Tetragonal Ca4Mn3O10 from first principles

The starting structure is that of Sr4V3O10 (I4/mmm), with V replaced by Mn, and Sr replaced by Ca.

VASP relaxed the atoms and the lattice in PBE+U, with PBE PAW potentials (O, Ca_pv, Mn_pv), a 520 eV cutoff, Gaussian smearing of 0.05 eV, U = 3.9 eV on Mn d and 6×6×6 k-points along the computed cell's own vectors. r2SCAN was run once at that geometry, with no U, from the same starting spins. The spins are collinear and spin–orbit coupling is left out, so no moment has an orbital part. An atom's moment is the part within a sphere round it, so the atoms' moments needn't add up to the cell's. In a test, such moments on V to Ni lay typically 0.2 to 0.4 μB from measured ordered moments. In a test, a search of spin orders like the one below ended with antiparallel spins for three in four known antiferromagnets, and with parallel ones for seven in eight ferromagnets.

Computing times, on virtual CPUs of a shared server
Method | k-points | Work | Runs | Total CPU time
PBE+U (VASP) | 6×6×6 | 1 cell of 17 atoms, relaxed | 7 | 3.4 h
r2SCAN (VASP) | 6×6×6 | 1 cell of 17 atoms, fixed geometry | 1 | 49 min
A total includes any relaxation, mostly from another method's geometry, and further runs for band edges, spin states, other properties or references, whose cells and meshes can differ.

A machine-learned potential finds that the relaxed structure, once disturbed, distorts and gains about 25 meV per atom or more. In a metal, r2SCAN tends to overstate moments. The PBE+U formation energy is against the pure elements, each relaxed by the same method but with no U on Mn. It includes the fitted corrections of Wang et al. (2021) that the Materials Project uses: −0.687 eV for each O and −1.668 eV for each Mn. In a test on known compounds, such values lay typically 0.05 eV per atom from measured enthalpies, and over 0.18 in one case of ten. It doesn't show whether the crystal is stable against other compounds.

The crystal is tetragonal, I4/mmm (No. 139), with a = 3.785 Å, c = 26.831 Å. These and the sites are of the conventional cell, and the computed one has 17 atoms.

Element | Site | Position | Spin moment in PBE+U (μB) | Spin moment in r2SCAN (μB)
O | 4e | 0, 0, 0.2127 | −0.02 | 0.03
O | 8g | 0, 1/2, 0.1410 | 0.00 | 0.05
O | 4e | 0, 0, 0.0704 | 0.00 | −0.01
O | 4c | 0, 1/2, 0 | −0.01 | −0.07
Ca | 4e | 0, 0, 0.2978 | 0.00 | 0.00
Ca | 4e | 0, 0, 0.4312 | 0.00 | 0.00
Mn | 4e | 0, 0, 0.1425 | 2.94 | 2.73
Mn | 2a | 0, 0, 0 | −2.91 | −2.67

Property | Method and value
Net spin moment of the 17-atom cell | PBE+U gives 3.00 μB, r2SCAN gives 3.02 μB
Formation energy | PBE+U gives −2.569 eV/atom
Volume | PBE+U gives 11.31 Å³ per atom

In PBE+U the state given has antiparallel spins that don't cancel, and no gap or one of under 0.1 eV. Its spins started with sizes of 5 μB on Mn. The crystal was first relaxed from a start with parallel spins, and two other patterns of signs were then tried at that geometry. The lower lay 13 meV per atom of Mn below the first state, so it was relaxed in its turn and is the one given. The first had parallel spins, with a net moment of 9.26 μB for this cell. An order that wasn't tried may lie lower. The relaxation kept the symmetry of the atoms and their starting spins. Any distortions of under 0.02 Å were then averaged out.